Computed properties of NaCaSb (P4/nmm)

NaCaSb was derived from NaMgSb (P4/nmm) by replacing Mg by Ca.

Structure relaxed by PBEsol in the program VASP. Also run on that structure: the hybrid HSE06 (VASP) and r2SCAN+D3(BJ) (GPAW). Relaxed separately: the machine-learned potential MACE-MPA-0.

Computing times, on virtual CPUs of a shared server
Method | k-points | One run
PBEsol (VASP) | 8×8×5 | not given
r2SCAN+D3(BJ) (GPAW) | 8×8×5 | 7.2 min on 6 CPUs
HSE06 (VASP) | 4×4×3 | not given
MACE-MPA-0 | n/a | under 1 s on 1 CPU
One run is the wall time to compute the 6-atom cell from scratch, at fixed geometry with those k-points, plus any analysis of its bands, orbitals and charges, which differs between methods.

A machine-learned potential finds that this structure, once disturbed, distorts and gains at least 53 meV per atom. In PBEsol, the valence edge lies off the points of symmetry and was only roughly located, which at times puts the hole mass 10% or more off.

The crystal is tetragonal (P4/nmm). Its primitive cell in extended XYZ format, in Å:
6
Lattice="5.1194 0 0 0 5.1194 0 0 0 7.7662" pbc="T T T"
Na 2.56 0 2.924
Na 0 2.56 4.842
Ca 2.56 2.56 0
Ca 0 0 0
Sb 2.56 0 6.004
Sb 0 2.56 1.763

Na has 5 Sb at 3.08 to 3.80 Å.

At 0 K, PBEsol finds almost no stiffness against one strain.

Property | Method and value
Band gap (eV) | PBEsol gives 0.93, HSE06 gives 1.56, r2SCAN+D3(BJ) gives 1.33
Formation energy (eV/atom) | PBEsol gives −0.666, MACE-MPA-0 gives −0.671
Volume per atom (Å³) | PBEsol gives 33.92, MACE-MPA-0 gives 33.71
Harmonic-mean electron mass (m_e) | PBEsol gives 0.446
Harmonic-mean hole mass (m_e) | PBEsol gives 1.81
Highest TO phonon at Γ (cm⁻¹) | PBEsol gives 213, MACE-MPA-0 gives 198

In PBEsol the gap is indirect; the valence edge is mainly Sb p; the conduction edge is mainly Ca d and Na s.